Orthorhombic CsS2O2Cl from first principles

CsS2O2Cl was modelled from KS2O2Cl (Imm2; itself made from KO4Cl by substitution) by replacing K by Cs.

Structure relaxed by PBEsol in the program VASP. Also run on that structure: the hybrid HSE06@PBE (GPAW), rSCAN (VASP) and RPBE (GPAW).

Computing times, on virtual CPUs of a shared server
Method | k-points | One run
PBEsol (VASP) | 6×6×6 | not given
RPBE (GPAW) | 6×6×6 | 3.9 min on 2 CPUs
rSCAN (VASP) | 6×6×6 | not given
HSE06@PBE (GPAW) | 3×3×3 | 89 s on 2 CPUs
One run is the wall time to compute the 6-atom cell from scratch, at fixed geometry with those k-points, plus any analysis of its bands, orbitals and charges, which differs between methods.

The cell's proportions changed by 24% as it relaxed. A machine-learned potential finds that this structure, once disturbed, distorts and gains at least 354 meV per atom. The formation energy's elemental references include the S8 molecule.

Orthorhombic, Imm2 (No. 44), with a = 6.032 Å, b = 6.501 Å, c = 8.514 Å
O 4c (0.301, 0, 0.888)
S 4d (0, 0.248, 0.622)
Cl 2b (0, 1/2, 0.487)
Cs 2b (1/2, 0, 0.494)

Band gap (eV): PBEsol gives 0.82, HSE06@PBE gives 2.08, rSCAN gives 1.11, RPBE gives 0.98
Formation energy (eV/atom): PBEsol gives −0.004
Volume per atom (Å³): PBEsol gives 27.82
Harmonic-mean electron mass (m_e): PBEsol gives 0.489, rSCAN gives 0.520, RPBE gives 0.521
Highest TO phonon at Γ (cm⁻¹): PBEsol gives 1030

In PBEsol the gap is direct; the valence edge is mainly S p. The machine-learned potential MACE-MPA-0+D3(BJ) has no result, as it relaxes the parent to another structure.

At 0 K, PBEsol finds it unstable, with imaginary vibration at the zone centre (down to 75i cm⁻¹).